Relaxed structures: Rh3Cu

One point defect at a time was put into Rh3Cu: Cu vacancy; Rh vacancy (site 1 of 2); Cu-on-Rh antisite (site 1 of 2). The perfect cell has 32 atoms. Its lattice was held, and the atoms relaxed.

Rh3Cu (I4/mmm), relaxed in PBEsol:
{"group": "I4/mmm", "cell": {"a": 3.725, "c": 7.517}, "sites": [["Cu", "2b", 0, 0, 0.5], ["Rh", "2a", 0, 0, 0], ["Rh", "4d", 0, 0.5, 0.25]]}

Rh3Cu (I4/mmm), relaxed in r2SCAN+SOC:
{"group": "I4/mmm", "cell": {"a": 3.745, "c": 7.554}, "sites": [["Cu", "2b", 0, 0, 0.5], ["Rh", "2a", 0, 0, 0], ["Rh", "4d", 0, 0.5, 0.25]]}

A neutral Cu vacancy in Rh3Cu (I4/mmm), 32-atom cell, relaxed in r2SCAN:
{"group": "P4/mmm", "cell": {"a": 7.49, "c": 7.551}, "sites": [["Cu", "1d", 0.5, 0.5, 0.5], ["Cu", "2e", 0, 0.5, 0.5], ["Cu", "4j", 0.2496, 0.2496, 0], ["Rh", "1a", 0, 0, 0], ["Rh", "1c", 0.5, 0.5, 0], ["Rh", "2f", 0, 0.5, 0], ["Rh", "4k", 0.2475, 0.2475, 0.5], ["Rh", "8s", 0, 0.2471, 0.2528], ["Rh", "8t", 0.2496, 0.5, 0.2504]]}

A neutral Cu vacancy in Rh3Cu (I4/mmm), 32-atom cell, relaxed in PBEsol:
{"group": "P4/mmm", "cell": {"a": 7.451, "c": 7.517}, "sites": [["Cu", "1d", 0.5, 0.5, 0.5], ["Cu", "2e", 0, 0.5, 0.5], ["Cu", "4j", 0.2495, 0.2495, 0], ["Rh", "1a", 0, 0, 0], ["Rh", "1c", 0.5, 0.5, 0], ["Rh", "2f", 0, 0.5, 0], ["Rh", "4k", 0.2475, 0.2475, 0.5], ["Rh", "8s", 0, 0.2471, 0.2529], ["Rh", "8t", 0.2497, 0.5, 0.2504]]}

A neutral Cu vacancy in Rh3Cu (I4/mmm), 32-atom cell, relaxed in r2SCAN+SOC:
{"group": "P4/mmm", "cell": {"a": 7.49, "c": 7.554}, "sites": [["Cu", "1d", 0.5, 0.5, 0.5], ["Cu", "2e", 0, 0.5, 0.5], ["Cu", "4j", 0.2496, 0.2496, 0], ["Rh", "1a", 0, 0, 0], ["Rh", "1c", 0.5, 0.5, 0], ["Rh", "2f", 0, 0.5, 0], ["Rh", "4k", 0.2475, 0.2475, 0.5], ["Rh", "8s", 0, 0.2471, 0.2528], ["Rh", "8t", 0.2496, 0.5, 0.2504]]}

A neutral Rh vacancy (site 1 of 2) in Rh3Cu (I4/mmm), 32-atom cell, relaxed in r2SCAN:
{"group": "P4/mmm", "cell": {"a": 7.49, "c": 7.551}, "sites": [["Cu", "1b", 0, 0, 0.5], ["Cu", "1d", 0.5, 0.5, 0.5], ["Cu", "2e", 0, 0.5, 0.5], ["Cu", "4j", 0.2447, 0.2447, 0], ["Rh", "1c", 0.5, 0.5, 0], ["Rh", "2f", 0, 0.5, 0], ["Rh", "4k", 0.2494, 0.2494, 0.5], ["Rh", "8s", 0, 0.2468, 0.2483], ["Rh", "8t", 0.2503, 0.5, 0.2487]]}

A neutral Rh vacancy (site 1 of 2) in Rh3Cu (I4/mmm), 32-atom cell, relaxed in PBEsol:
{"group": "P4/mmm", "cell": {"a": 7.451, "c": 7.517}, "sites": [["Cu", "1b", 0, 0, 0.5], ["Cu", "1d", 0.5, 0.5, 0.5], ["Cu", "2e", 0, 0.5, 0.5], ["Cu", "4j", 0.245, 0.245, 0], ["Rh", "1c", 0.5, 0.5, 0], ["Rh", "2f", 0, 0.5, 0], ["Rh", "4k", 0.2496, 0.2496, 0.5], ["Rh", "8s", 0, 0.2469, 0.2483], ["Rh", "8t", 0.2502, 0.5, 0.2488]]}

A neutral Rh vacancy (site 1 of 2) in Rh3Cu (I4/mmm), 32-atom cell, relaxed in r2SCAN+SOC:
{"group": "P4/mmm", "cell": {"a": 7.49, "c": 7.554}, "sites": [["Cu", "1b", 0, 0, 0.5], ["Cu", "1d", 0.5, 0.5, 0.5], ["Cu", "2e", 0, 0.5, 0.5], ["Cu", "4j", 0.2448, 0.2448, 0], ["Rh", "1c", 0.5, 0.5, 0], ["Rh", "2f", 0, 0.5, 0], ["Rh", "4k", 0.2494, 0.2494, 0.5], ["Rh", "8s", 0, 0.2467, 0.2483], ["Rh", "8t", 0.2503, 0.5, 0.2487]]}

A neutral Cu-on-Rh antisite (site 1 of 2) in Rh3Cu (I4/mmm), 32-atom cell, relaxed in r2SCAN:
{"group": "P4/mmm", "cell": {"a": 7.49, "c": 7.551}, "sites": [["Cu", "1a", 0, 0, 0], ["Cu", "1b", 0, 0, 0.5], ["Cu", "1d", 0.5, 0.5, 0.5], ["Cu", "2e", 0, 0.5, 0.5], ["Cu", "4j", 0.2476, 0.2476, 0], ["Rh", "1c", 0.5, 0.5, 0], ["Rh", "2f", 0, 0.5, 0], ["Rh", "4k", 0.2494, 0.2494, 0.5], ["Rh", "8s", 0, 0.2494, 0.2495], ["Rh", "8t", 0.2506, 0.5, 0.2495]]}

A neutral Cu-on-Rh antisite (site 1 of 2) in Rh3Cu (I4/mmm), 32-atom cell, relaxed in PBEsol:
{"group": "P4/mmm", "cell": {"a": 7.451, "c": 7.517}, "sites": [["Cu", "1a", 0, 0, 0], ["Cu", "1b", 0, 0, 0.5], ["Cu", "1d", 0.5, 0.5, 0.5], ["Cu", "2e", 0, 0.5, 0.5], ["Cu", "4j", 0.2479, 0.2479, 0], ["Rh", "1c", 0.5, 0.5, 0], ["Rh", "2f", 0, 0.5, 0], ["Rh", "4k", 0.2496, 0.2496, 0.5], ["Rh", "8s", 0, 0.2495, 0.2496], ["Rh", "8t", 0.2504, 0.5, 0.2495]]}

A neutral Cu-on-Rh antisite (site 1 of 2) in Rh3Cu (I4/mmm), 32-atom cell, relaxed in r2SCAN+SOC:
{"group": "P4/mmm", "cell": {"a": 7.49, "c": 7.554}, "sites": [["Cu", "1a", 0, 0, 0], ["Cu", "1b", 0, 0, 0.5], ["Cu", "1d", 0.5, 0.5, 0.5], ["Cu", "2e", 0, 0.5, 0.5], ["Cu", "4j", 0.2476, 0.2476, 0], ["Rh", "1c", 0.5, 0.5, 0], ["Rh", "2f", 0, 0.5, 0], ["Rh", "4k", 0.2494, 0.2494, 0.5], ["Rh", "8s", 0, 0.2493, 0.2495], ["Rh", "8t", 0.2505, 0.5, 0.2495]]}
